Tetragonal CdHg2SnTe4 from first principles

CdHg2SnTe4 was modelled from CdHg2ZnTe4 (I-4; itself made from HgTe by substitution) by replacing Zn by Sn.

Method
Structure relaxed by r2SCAN in a DFT program. Relaxed separately: the hybrid HSE06 and PBEsol.

Computing times, on virtual CPUs of a shared AMD EPYC server
Method | k-points | One run
r2SCAN | 6×6×6 | 2 min on 1 CPU
PBEsol | 6×6×6 | 72 s on 1 CPU
r2SCAN+D3(BJ)-ATM | 6×6×6 | 80 s on 1 CPU
CAM-B3LYP | 3×3×3 | 73 s on 2 CPUs
HSE06 | 3×3×3 | 62 s on 2 CPUs
One run is the wall time to compute the 8-atom cell from scratch, at fixed geometry with those k-points, plus any analysis of its bands, orbitals and charges, which differs between methods. Semilocal runs correct the energies, forces and stresses of CAM-B3LYP and HSE06 for a coarse k-mesh, and a single run's time leaves them out.

Spin-orbit coupling is left out of the properties listed below, though the crystal holds Hg and Te. The HSE06 k-mesh is coarse, which can put its gap about 0.05 eV off.

Structure
data_CdHg2SnTe4
_symmetry_space_group_name_H-M 'I-4'
_symmetry_Int_Tables_number 82
_cell_length_a 6.735
_cell_length_b 6.735
_cell_length_c 13.435
_cell_angle_alpha 90
_cell_angle_beta 90
_cell_angle_gamma 90
loop_
_atom_site_label
_atom_site_fract_x
_atom_site_fract_y
_atom_site_fract_z
Sn1 0.5 0 0.25
Cd1 0 0 0.5
Te1 0.2359 0.2653 0.1182
Hg1 0 0 0
Hg2 0 0.5 0.25

Cd has 4 Te at 2.86 Å; Sn has 4 Te at 3.08 Å; Hg has 4 Te at 2.86 to 2.87 Å.

Properties
Band gap (eV): r2SCAN gives 0.40, HSE06 gives 0.75, PBEsol gives 0.16
Formation energy (eV/atom): r2SCAN gives −0.200, HSE06 gives −0.253, PBEsol gives −0.123
Volume per atom (Å³): r2SCAN gives 38.09, HSE06 gives 38.07, PBEsol gives 36.94
Harmonic-mean electron mass (m_e): r2SCAN gives 0.241, HSE06 gives 0.241
Harmonic-mean hole mass (m_e): r2SCAN gives 0.65, HSE06 gives 0.62
Highest TO phonon at Γ (cm⁻¹): r2SCAN gives 132, PBEsol gives 136

In r2SCAN the gap is indirect; the valence edge is mainly Te p. CAM-B3LYP typically makes a semiconductor's gap 2.5 eV too wide. The hybrid CAM-B3LYP in a DFT program disagrees on the band gap, giving 3.01 eV.

Stability
At 0 K, r2SCAN finds no imaginary vibration at the zone centre, though PBEsol finds it unstable against strain.